Relaxed structures: PbSeO4

One point defect at a time was put into PbSeO4: O vacancy (site 3 of 4); Se vacancy; Pb vacancy. The perfect cell has 24 atoms. Its lattice was held, and the atoms relaxed.

A neutral O vacancy (site 3 of 4) in PbSeO4 (P21/c), 24-atom cell, relaxed in HSE06:
23
Lattice="-7.0211 0 -0.0502 -1.692 0 -7.0571 0 -7.4767 0" pbc="T T T"
O -6.397 -5.684 -6.168
O -1.574 -1.361 -6.155
Se -7.532 -2.659 -5.923
Pb -3.733 -2.466 -5.512
O -4.359 -7.297 -5.353
O -1.667 -3.767 -5.295
Pb -1.772 -6.33 -5.2
Se -5.45 -6.172 -4.917
O -6.626 -2.209 -4.587
O -4.62 -4.931 -4.23
O -6.56 -6.719 -3.823
O -2.297 -1.02 -3.354
O -2.105 -5.385 -2.558
O -4.301 -2.504 -2.42
Pb -6.912 -1.324 -2.442
Se -3.319 -1.228 -2.076
O -4.344 -7.446 -1.875
O -7.082 -3.781 -1.779
Pb -4.44 -4.989 -1.686
Se -1.143 -4.93 -1.304
O -2.363 -1.49 -0.789
O -0.288 -6.19 -0.702
O -2.225 -4.39 -0.184

A neutral O vacancy (site 3 of 4) in PbSeO4 (P21/c), 24-atom cell, relaxed in PBEsol:
23
Lattice="-6.9401 0 -0.0273 -1.6501 0 -6.9878 0 -7.4172 0" pbc="T T T"
O -6.354 -5.611 -6.117
O -1.521 -1.321 -6.14
Se -7.402 -2.641 -5.844
Pb -3.699 -2.47 -5.402
O -4.3 -7.266 -5.315
O -1.64 -3.739 -5.196
Pb -1.768 -6.291 -5.117
Se -5.376 -6.105 -4.865
O -6.469 -2.164 -4.51
O -4.496 -4.856 -4.201
O -6.49 -6.608 -3.721
O -2.26 -1 -3.38
O -2.101 -5.348 -2.575
O -4.264 -2.518 -2.423
Pb -6.801 -1.272 -2.318
Se -3.267 -1.226 -2.066
O -4.336 -7.399 -1.824
O -6.959 -3.743 -1.718
Pb -4.424 -4.943 -1.636
Se -1.127 -4.912 -1.298
O -2.263 -1.494 -0.793
O -0.262 -6.203 -0.718
O -2.235 -4.393 -0.157

A neutral O vacancy (site 3 of 4) in PbSeO4 (P21/c), 24-atom cell, relaxed in r2SCAN:
23
Lattice="-6.9725 0 -0.0079 -1.6383 0 -6.9931 0 -7.429 0" pbc="T T T"
O -6.363 -5.662 -6.114
O -1.497 -1.31 -6.124
Se -7.412 -2.619 -5.819
Pb -3.697 -2.493 -5.4
O -4.33 -7.292 -5.281
O -1.603 -3.727 -5.214
Pb -1.772 -6.305 -5.131
Se -5.399 -6.13 -4.859
O -6.502 -2.154 -4.479
O -4.53 -4.877 -4.214
O -6.503 -6.611 -3.711
O -2.241 -0.988 -3.342
O -2.12 -5.348 -2.571
O -4.234 -2.515 -2.424
Pb -6.822 -1.262 -2.295
Se -3.259 -1.226 -2.053
O -4.315 -7.414 -1.821
O -7.032 -3.747 -1.719
Pb -4.458 -4.955 -1.638
Se -1.144 -4.918 -1.31
O -2.285 -1.499 -0.772
O -0.273 -6.199 -0.745
O -2.226 -4.418 -0.154

A neutral O vacancy (site 3 of 4) in PbSeO4 (P21/c), 24-atom cell, relaxed in r2SCAN+rVV10:
23
Lattice="-6.9259 0 0.024 -1.5955 0 -6.925 0 -7.3755 0" pbc="T T T"
O -6.328 -5.641 -6.056
O -1.418 -1.282 -6.09
Se -7.304 -2.599 -5.733
Pb -3.654 -2.497 -5.306
O -4.298 -7.262 -5.212
O -1.549 -3.695 -5.151
Pb -1.763 -6.27 -5.078
Se -5.356 -6.087 -4.801
O -6.399 -2.13 -4.393
O -4.477 -4.827 -4.186
O -6.447 -6.531 -3.626
O -2.194 -0.964 -3.31
O -2.131 -5.293 -2.574
O -4.173 -2.507 -2.4
Pb -6.746 -1.226 -2.188
Se -3.206 -1.216 -2.018
O -4.269 -7.361 -1.765
O -6.994 -3.712 -1.663
Pb -4.469 -4.911 -1.604
Se -1.153 -4.889 -1.308
O -0.281 -6.182 -0.769
O -2.224 -1.495 -0.745
O -2.229 -4.418 -0.134

A neutral Pb vacancy in PbSeO4 (P21/c), 24-atom cell, relaxed in HSE06:
23
Lattice="-7.0211 0 -0.0502 -1.692 0 -7.0571 0 -7.4767 0" pbc="T T T"
O -6.64 -3.18 -7.074
O -8.317 -1.02 -7.022
O -6.015 -6.335 -6.204
Se -7.735 -2.394 -6.159
O -2.005 -3.271 -5.717
Pb -4.382 -2.88 -5.386
O -6.932 -1.833 -4.882
Se -5.317 -6.623 -4.785
O -4.284 -0.385 -4.735
O -4.674 -5.253 -4.151
O -6.647 -6.916 -3.724
O -2.019 -5.221 -2.768
O -1.925 -0.683 -2.683
O -3.668 -2.714 -2.604
O -7.194 -3.408 -1.875
Pb -6.929 -0.464 -1.947
O -4.503 -0.296 -1.878
Se -3.221 -1.353 -1.838
Pb -4.289 -5.019 -1.564
Se -1.107 -4.701 -1.537
O -7.076 -5.941 -1.098
O -2.199 -4.495 -0.314
O -2.634 -1.488 -0.341

A neutral Pb vacancy in PbSeO4 (P21/c), 24-atom cell, relaxed in PBEsol:
23
Lattice="-6.9401 0 -0.0273 -1.6501 0 -6.9878 0 -7.4172 0" pbc="T T T"
O -6.369 -3.162 -6.866
O -8.111 -1.036 -6.775
O -6.007 -6.189 -6.216
Se -7.547 -2.421 -5.948
O -1.856 -3.403 -5.555
Pb -4.251 -2.818 -5.329
Se -5.312 -6.469 -4.759
O -4.211 -0.262 -4.742
O -6.712 -1.908 -4.621
O -4.684 -5.054 -4.116
O -6.645 -6.792 -3.733
O -2.014 -0.72 -2.925
O -2.026 -5.148 -2.74
O -3.816 -2.714 -2.605
Pb -6.905 -0.678 -1.969
Se -3.233 -1.33 -1.917
O -7.013 -3.391 -1.773
O -4.519 -0.241 -1.844
Pb -4.314 -4.98 -1.495
Se -1.074 -4.694 -1.488
O -6.941 -5.951 -1.074
O -2.459 -1.437 -0.474
O -2.173 -4.471 -0.244

A neutral Pb vacancy in PbSeO4 (P21/c), 24-atom cell, relaxed in r2SCAN:
23
Lattice="-6.9725 0 -0.0079 -1.6383 0 -6.9931 0 -7.429 0" pbc="T T T"
O -6.388 -3.13 -6.855
O -8.187 -1.07 -6.856
O -6.047 -6.276 -6.196
Se -7.555 -2.386 -5.963
O -1.802 -3.375 -5.555
Pb -4.19 -2.816 -5.336
Se -5.293 -6.462 -4.774
O -6.772 -1.759 -4.676
O -4.209 -0.236 -4.713
O -4.671 -5.031 -4.215
O -6.529 -6.674 -3.583
O -1.967 -0.767 -2.886
O -2.082 -5.236 -2.716
O -3.748 -2.739 -2.573
Pb -6.914 -0.613 -1.971
Se -3.21 -1.353 -1.889
O -7.076 -3.512 -1.777
O -4.499 -0.296 -1.844
Pb -4.393 -4.977 -1.485
Se -1.136 -4.761 -1.484
O -7.124 -6.045 -0.964
O -2.465 -1.424 -0.445
O -2.22 -4.451 -0.261

A neutral Pb vacancy in PbSeO4 (P21/c), 24-atom cell, relaxed in r2SCAN+rVV10:
23
Lattice="-6.9259 0 0.024 -1.5955 0 -6.925 0 -7.3755 0" pbc="T T T"
O -6.229 -3.063 -6.741
O -8.117 -1.103 -6.726
O -6.076 -6.231 -6.128
Se -7.418 -2.371 -5.83
O -1.656 -3.42 -5.433
Pb -4.041 -2.751 -5.285
Se -5.277 -6.353 -4.722
O -4.142 -0.135 -4.68
O -6.636 -1.72 -4.542
O -4.699 -4.885 -4.204
O -6.428 -6.558 -3.452
O -1.972 -0.799 -2.968
O -2.115 -5.236 -2.68
O -3.746 -2.745 -2.546
Pb -6.893 -0.68 -1.951
Se -3.181 -1.348 -1.908
O -4.477 -0.31 -1.799
O -7.019 -3.536 -1.726
Se -1.154 -4.771 -1.455
Pb -4.44 -4.945 -1.44
O -7.12 -6.067 -0.895
O -2.346 -1.391 -0.506
O -2.213 -4.426 -0.222
